Relaxed structures: GeSb2Se4

The amount of Ti in GeSb2Se4 was varied, by putting it in place of one Sb atom (site 1 of 2) in cells of 28 and 14 atoms. In each cell the atoms and the lattice relaxed.

Ti substituting for Sb (site 1 of 2) in GeSb2Se4 (R3m), 12.5% Ti, spin-polarized, relaxed in rev-vdW-DF2 (VASP):
{"group": "R3m", "cell": {"a": 7.993, "c": 38.913}, "sites": [["Ge", "3a", 0, 0, 0.9325], ["Ge", "9b", 0.1672, 0.3343, 0.2652], ["Sb", "3a", 0, 0, 0.5053], ["Sb", "9b", 0.1668, 0.3336, 0.4036], ["Sb", "9b", 0.1685, 0.3371, 0.8338], ["Se", "3a", 0, 0, 0.2095], ["Se", "3a", 0, 0, 0.3636], ["Se", "3a", 0, 0, 0.6316], ["Se", "3a", 0, 0, 0.7877], ["Se", "9b", 0.002, 0.501, 0.2097], ["Se", "9b", 0.0021, 0.501, 0.6318], ["Se", "9b", 0.0235, 0.5118, 0.7842], ["Se", "9b", 0.1831, 0.3662, 0.7028], ["Ti", "3a", 0, 0, 0.0768]]}

Ti substituting for Sb (site 1 of 2) in GeSb2Se4 (R3m), 25% Ti, spin-polarized, relaxed in rev-vdW-DF2 (VASP):
14
Lattice="-1.9613 3.3971 0 1.9613 3.3971 0 0 -2.2647 -26.3788" pbc="T T T"
Se 0 2.265 -24.62
Sb 0 0 -22.671
Se 0 4.529 -21.047
Se 0 2.265 -18.278
Ge 0 0 -16.959
Se 0 4.529 -14.698
Sb 0 2.265 -13.084
Se 0 0 -11.043
Ti 0 4.529 -9.466
Se 0 2.265 -8.216
Se 0 0 -5.351
Ge 0 4.529 -4.036
Se 0 2.265 -1.82
Sb 0 0 -0.172
